Relaxed structures: Sc2NiAs

The outermost plane of Ni on both faces of a (010) film of Sc2NiAs was replaced by Pd, Pt or Au. The film has 20 atoms in its cell. They relaxed, at the in-plane lattice that an earlier step gave it.

A (010) film of Sc2NiAs, about 9 Å thick (on the ordered crystal's own axes), relaxed in PBEsol:
20
Lattice="3.8205 0 0 0 9.8527 0 0 0 20.3049" pbc="T T F"
As 1.91 9.088 6.378
Sc 0 5.042 6.539
Sc 1.91 1.975 6.673
Ni 0 7.652 6.721
Ni 0 2.7 8.234
As 1.91 4.251 8.285
Sc 0 9.786 8.272
Sc 1.91 7.058 8.357
Sc 1.91 2.116 10.152
Sc 0 4.95 10.152
Ni 0 7.649 10.152
As 1.91 9.212 10.152
Sc 1.91 7.058 11.948
As 1.91 4.251 12.02
Sc 0 9.786 12.032
Ni 0 2.7 12.071
Sc 1.91 1.975 13.631
Ni 0 7.652 13.584
Sc 0 5.042 13.766
As 1.91 9.088 13.927

A (010) film of Sc2NiAs, about 9 Å thick (on the ordered crystal's own axes), relaxed in r2SCAN:
20
Lattice="3.8205 0 0 0 9.8527 0 0 0 20.3049" pbc="T T F"
As 1.91 9.104 6.331
Sc 0 5.024 6.445
Sc 1.91 1.992 6.572
Ni 0 7.63 6.692
Ni 0 2.685 8.16
As 1.91 4.247 8.245
Sc 0 9.799 8.232
Sc 1.91 7.065 8.326
Sc 1.91 2.138 10.152
Sc 0 4.945 10.152
Ni 0 7.638 10.152
As 1.91 9.221 10.152
Sc 1.91 7.065 11.979
Ni 0 2.685 12.145
As 1.91 4.247 12.06
Sc 0 9.799 12.073
Ni 0 7.63 13.613
Sc 1.91 1.992 13.733
Sc 0 5.024 13.86
As 1.91 9.104 13.974

A (010) film of Sc2NiAs, about 9 Å thick (on the ordered crystal's own axes), with Pd for the outermost Ni, spin-polarized, relaxed in PBEsol:
20
Lattice="3.8205 0 0 0 9.8527 0 0 0 20.5493" pbc="T T F"
As 1.91 9.246 6.459
Sc 0 4.908 6.649
Pd 0 7.547 6.62
Sc 1.91 2.033 6.822
As 1.91 4.263 8.439
Sc 0 9.798 8.382
Ni 0 2.704 8.456
Sc 1.91 7.06 8.454
Sc 1.91 2.101 10.275
Sc 0 4.975 10.275
Ni 0 7.648 10.275
As 1.91 9.19 10.275
Ni 0 2.704 12.093
As 1.91 4.263 12.11
Sc 1.91 7.06 12.095
Sc 0 9.798 12.167
Sc 1.91 2.033 13.728
Sc 0 4.908 13.9
Pd 0 7.547 13.929
As 1.91 9.246 14.09

A (010) film of Sc2NiAs, about 9 Å thick (on the ordered crystal's own axes), with Pd for the outermost Ni, spin-polarized, relaxed in r2SCAN:
20
Lattice="3.8205 0 0 0 9.8527 0 0 0 20.5493" pbc="T T F"
As 1.91 9.273 6.412
Sc 0 4.873 6.543
Pd 0 7.501 6.55
Sc 1.91 2.052 6.748
Sc 0 9.796 8.335
Ni 0 2.705 8.418
As 1.91 4.269 8.409
Sc 1.91 7.075 8.396
Sc 1.91 2.111 10.275
Sc 0 4.997 10.275
Ni 0 7.643 10.275
As 1.91 9.192 10.275
Ni 0 2.705 12.132
As 1.91 4.269 12.14
Sc 1.91 7.075 12.153
Sc 0 9.796 12.215
Sc 1.91 2.052 13.802
Sc 0 4.873 14.006
Pd 0 7.501 13.999
As 1.91 9.273 14.137

A (010) film of Sc2NiAs, about 9 Å thick (on the ordered crystal's own axes), with Pt for the outermost Ni, spin-polarized, relaxed in PBEsol:
20
Lattice="3.8205 0 0 0 9.8527 0 0 0 20.5493" pbc="T T F"
As 1.91 9.281 6.398
Sc 0 4.929 6.644
Pt 0 7.537 6.718
Sc 1.91 2.036 6.819
As 1.91 4.256 8.434
Sc 1.91 7.045 8.438
Sc 0 9.794 8.37
Ni 0 2.709 8.464
Sc 1.91 2.087 10.275
Sc 0 4.945 10.275
Ni 0 7.642 10.275
As 1.91 9.184 10.275
Ni 0 2.709 12.085
As 1.91 4.256 12.115
Sc 1.91 7.045 12.111
Sc 0 9.794 12.18
Sc 1.91 2.036 13.731
Pt 0 7.537 13.831
Sc 0 4.929 13.906
As 1.91 9.281 14.151

A (010) film of Sc2NiAs, about 9 Å thick (on the ordered crystal's own axes), with Pt for the outermost Ni, spin-polarized, relaxed in r2SCAN:
20
Lattice="3.8205 0 0 0 9.8527 0 0 0 20.5493" pbc="T T F"
As 1.91 9.31 6.357
Sc 0 4.899 6.536
Pt 0 7.485 6.643
Sc 1.91 2.057 6.745
Sc 0 9.791 8.317
Ni 0 2.713 8.435
As 1.91 4.261 8.406
Sc 1.91 7.06 8.373
Sc 1.91 2.093 10.275
Sc 0 4.969 10.275
Ni 0 7.635 10.275
As 1.91 9.184 10.275
Ni 0 2.713 12.114
As 1.91 4.261 12.143
Sc 1.91 7.06 12.176
Sc 0 9.791 12.232
Sc 1.91 2.057 13.804
Pt 0 7.485 13.906
Sc 0 4.899 14.013
As 1.91 9.31 14.192

A (010) film of Sc2NiAs, about 9 Å thick (on the ordered crystal's own axes), with Au for the outermost Ni, spin-polarized, relaxed in PBEsol:
20
Lattice="3.8205 0 0 0 9.8527 0 0 0 20.5493" pbc="T T F"
Au 0 7.442 6.507
As 1.91 9.325 6.498
Sc 0 4.78 6.635
Sc 1.91 2.054 6.843
As 1.91 4.293 8.447
Sc 1.91 7.083 8.435
Sc 0 9.828 8.385
Ni 0 2.72 8.493
Sc 1.91 2.106 10.275
Sc 0 5.029 10.275
Ni 0 7.66 10.275
As 1.91 9.188 10.275
Ni 0 2.72 12.056
As 1.91 4.293 12.102
Sc 1.91 7.083 12.114
Sc 0 9.828 12.164
Sc 1.91 2.054 13.707
Sc 0 4.78 13.915
Au 0 7.442 14.042
As 1.91 9.325 14.051

A (010) film of Sc2NiAs, about 9 Å thick (on the ordered crystal's own axes), with Au for the outermost Ni, spin-polarized, relaxed in r2SCAN:
20
Lattice="3.8205 0 0 0 9.8527 0 0 0 20.5493" pbc="T T F"
Au 0 7.399 6.415
Sc 0 4.75 6.543
As 1.91 9.339 6.462
Sc 1.91 2.065 6.765
Sc 0 9.83 8.349
As 1.91 4.303 8.411
Sc 1.91 7.106 8.382
Ni 0 2.718 8.455
Sc 1.91 2.122 10.275
Sc 0 5.05 10.275
Ni 0 7.647 10.275
As 1.91 9.191 10.275
Ni 0 2.718 12.095
As 1.91 4.303 12.138
Sc 1.91 7.106 12.167
Sc 0 9.83 12.2
Sc 1.91 2.065 13.784
Sc 0 4.75 14.006
Au 0 7.399 14.134
As 1.91 9.339 14.087
